Relaxed structures: CoCrS2Br2

Biaxial strain was applied to a sheet of CoCrS2Br2 in its plane. Positive strain is tensile. Only the atoms relaxed in the strained cells.

A sheet of CoCrS2Br2, -1.6% biaxial strain in its plane, spin-polarized, relaxed in PBEsol (VASP):
6
Lattice="3.3557 0 0 0 4.4391 0 0 0 18.5062" pbc="T T F"
Br 0 0 6.47
Co 1.678 0 8.155
S 1.678 2.22 8.629
S 0 0 9.588
Cr 0 2.22 10.229
Br 1.678 2.22 12.045

A sheet of CoCrS2Br2, -0.8% biaxial strain in its plane, spin-polarized, relaxed in PBEsol (VASP):
6
Lattice="3.383 0 0 0 4.4752 0 0 0 18.5062" pbc="T T F"
Br 0 0 6.492
Co 1.691 0 8.164
S 1.691 2.238 8.628
S 0 0 9.591
Cr 0 2.238 10.217
Br 1.691 2.238 12.025

A sheet of CoCrS2Br2, +0.8% biaxial strain in its plane, spin-polarized, relaxed in PBEsol (VASP):
6
Lattice="3.4376 0 0 0 4.5474 0 0 0 18.5062" pbc="T T F"
Br 0 0 6.533
Co 1.719 0 8.181
S 1.719 2.274 8.627
S 0 0 9.598
Cr 0 2.274 10.193
Br 1.719 2.274 11.985

A sheet of CoCrS2Br2, +1.6% biaxial strain in its plane, spin-polarized, relaxed in PBEsol (VASP):
6
Lattice="3.4648 0 0 0 4.5835 0 0 0 18.5062" pbc="T T F"
Br 0 0 6.552
Co 1.732 0 8.189
S 1.732 2.292 8.626
S 0 0 9.602
Cr 0 2.292 10.182
Br 1.732 2.292 11.965
